Relaxed structures: NiCo2O4

The atoms and the lattice relaxed at zero pressure.

NiCo2O4 (Imma), spin-polarized, relaxed in PBE+U (VASP):
{"group": "Imma", "cell": {"a": 5.75, "b": 5.806, "c": 8.307}, "sites": [["Co", "4c", 0.25, 0.25, 0.25], ["Co", "4e", 0, 0.25, 0.879], ["Ni", "4b", 0, 0, 0.5], ["O", "8h", 0, 0.0287, 0.2529], ["O", "8i", 0.2317, 0.25, 0.4793]]}
